Monoclinic Cs4Sn2Br3ClI4 from first principles

This crystal was derived from Cs2SnCl2I2 (I4/mmm) by replacing 75% of the Cl by Br in an ordered pattern.

How was it computed?
VASP relaxed the cell in HSE06, with PBE PAW potentials (Cl, Br, Sn_d, I_GW, Cs_sv), a 450 eV cutoff, Gaussian smearing of 0.02 eV, 25% exact exchange screened at 0.2 1/Å, and energies, forces and stresses corrected to twice the k-points along each axis by r2SCAN's change. A copy was also relaxed with r2SCAN (VASP).

Computing times, on virtual CPUs of a shared Intel Xeon server
Method | k-points | One run
HSE06 (VASP) | 2×2×2 | 4.4 min on 12 CPUs
r2SCAN (VASP) | 4×4×4 | 3.9 min on 12 CPUs
TM (VASP) | 4×4×4 | 5.8 min on 6 CPUs
B1WC (VASP) | 2×2×2 | 3.7 min on 12 CPUs
One run is the wall time to compute the 14-atom cell from scratch, at fixed geometry with those k-points, plus any analysis of its bands, orbitals and charges, which differs between methods. Semilocal runs correct the energies, forces and stresses of HSE06 (VASP) for a coarse k-mesh, and a single run's time leaves them out.

Spin-orbit coupling is left out of the properties listed below, though the crystal holds I. The formation energy's elemental references include the Br2 molecule and the I2 molecule. The HSE06 k-mesh is coarse, which can put its gap about 0.05 eV off.

Where are the atoms?
The crystal is monoclinic, C2/m (No. 12), with a = 8.205 Å, b = 19.386 Å, c = 8.205 Å, β = 91.2°. Its sites are Br 2b (0, 1/2, 0), 2c (0, 0, 1/2), 2a (0, 0, 0); Cl 2d (0, 1/2, 1/2); Sn 4i (0.256, 0, 0.256); I 8j (0.254, 0.1638, 0.253); Cs 8j (0.250, 0.3655, 0.250).

What is known of its stability?
At 0 K, the machine-learned potential PET-OMAD-S+D3(BJ) finds no imaginary vibration in a supercell of 56 atoms.

What does the calculation predict?
Band gap (eV): HSE06 gives 1.83, r2SCAN gives 1.45
Formation energy (eV/atom): HSE06 gives −1.438, r2SCAN gives −1.569
Volume per atom (Å³): HSE06 gives 46.60, r2SCAN gives 45.79

In HSE06 the gap is direct in this ordered cell; the valence edge is mainly Sn s and Br p; the conduction edge is mainly Sn p. The machine-learned potential PET-OMAD-S+D3(BJ) disagrees on the volume per atom, giving 41.16 Å³. Local-orbital LDA in the program SIESTA disagrees on the volume per atom, giving 41.20 Å³.